Relaxed structures: AlP

Films of AlP with (10-10) faces were cut to different thicknesses. Each has the bulk's composition, and bare surfaces. The in-plane lattice was held at the bulk's, and all atoms relaxed.

The (10-10) surface of AlP (P63mc), 6.7 Å film, relaxed in PBEsol (VASP):
8
Lattice="3.8616 0 0 0 6.3397 0 0 0 17.4591" pbc="T T F"
P 1.931 3.927 6.289
Al 1.931 6.054 7.067
Al 0 3.325 7.498
P 0 0.895 7.638
P 0 4.065 9.821
Al 0 0.155 9.962
Al 1.931 2.884 10.392
P 1.931 0.757 11.17

The (10-10) surface of AlP (P63mc), 13.4 Å film, relaxed in PBEsol (VASP):
16
Lattice="3.8616 0 0 0 6.3397 0 0 0 24.1478" pbc="T T F"
P 1.931 3.86 6.29
Al 1.931 5.984 7.046
Al 0 3.281 7.519
P 0 0.846 7.614
P 0 3.993 9.81
Al 0 0.032 9.876
Al 1.931 3.224 10.936
P 1.931 0.842 10.973
Al 1.931 0.055 13.212
P 1.931 4.011 13.174
P 0 0.823 14.338
Al 0 3.202 14.272
P 0 4.016 16.534
Al 0 0.111 16.629
Al 1.931 2.815 17.102
P 1.931 0.69 17.858

The (10-10) surface of AlP (P63mc), 16.7 Å film, relaxed in PBEsol (VASP):
20
Lattice="3.8616 0 0 0 6.3397 0 0 0 27.4921" pbc="T T F"
P 1.931 3.847 6.291
Al 1.931 5.972 7.045
Al 0 3.269 7.52
P 0 0.834 7.612
P 0 3.98 9.812
Al 0 0.019 9.874
Al 1.931 3.217 10.942
P 1.931 0.832 10.97
Al 1.931 0.029 13.199
P 1.931 3.993 13.181
P 0 0.823 14.311
Al 0 3.198 14.293
P 0 4.002 16.522
Al 0 0.047 16.55
Al 1.931 3.189 17.618
P 1.931 0.811 17.68
P 1.931 4.004 19.88
Al 1.931 0.099 19.972
Al 0 2.802 20.447
P 0 0.678 21.201
